Tetragonal ScAgS2 from first principles

ScAgS2 was built from HoAgSe2 (I41md) by replacing Se by S, then replacing Ho by Sc.

The geometry is from PBEsol (420 eV cutoff) under symmetry constraints. Values from the machine-learned potential MACE-MPA-0 and r2SCAN follow a separate relaxation.

Computing times, on virtual CPUs of a shared Intel Xeon (Granite Rapids) server
Method | k-points | One run
PBEsol | 8×8×8 | 70 s on 1 CPU
r2SCAN | 8×8×8 | 44 s on 1 CPU
MACE-MPA-0 | n/a | under 1 s on 1 CPU
One run is the wall time to compute the 8-atom cell from scratch, at fixed geometry with those k-points, plus any analysis of its bands, orbitals and charges, which differs between methods.

A machine-learned potential finds that this structure, once disturbed, distorts and gains at least 9 meV per atom. The formation energy's elemental references include the S8 molecule.

The crystal is tetragonal (I41/amd). Its primitive cell in fractional coordinates:
a, b, c = 5.156, 5.156, 6.759 Å; α, β, γ = 112.42°, 112.42°, 90°
S 0.7665 0.2665 0.533
S 0.0165 0.0165 0.033
S 0.2135 0.7135 0.427
S 0.4635 0.4635 0.927
Ag 0.49 0.99 0.98
Ag 0.74 0.74 0.48
Sc 0.99 0.49 0.98
Sc 0.24 0.24 0.48

Sc has 6 S at 2.54 to 2.60 Å; Ag has 4 S at 2.60 Å.

At 0 K, PBEsol finds it unstable, with imaginary vibration at the zone centre (down to 52i cm⁻¹).

Property | PBEsol | MACE-MPA-0 | r2SCAN
Band gap (eV) | 0.34 | n/a | 0.72
Formation energy (eV/atom) | −1.212 | −1.177 | n/a
Volume per atom (Å³) | 18.91 | 20.08 | 19.70
Harmonic-mean electron mass (m_e) | 0.829 | n/a | n/a
Harmonic-mean hole mass (m_e) | 0.52 | n/a | n/a
Highest TO phonon at Γ (cm⁻¹) | 292 | 241 | n/a

In PBEsol the gap is indirect; the valence edge is mainly S p and Ag d; the conduction edge is mainly Sc d.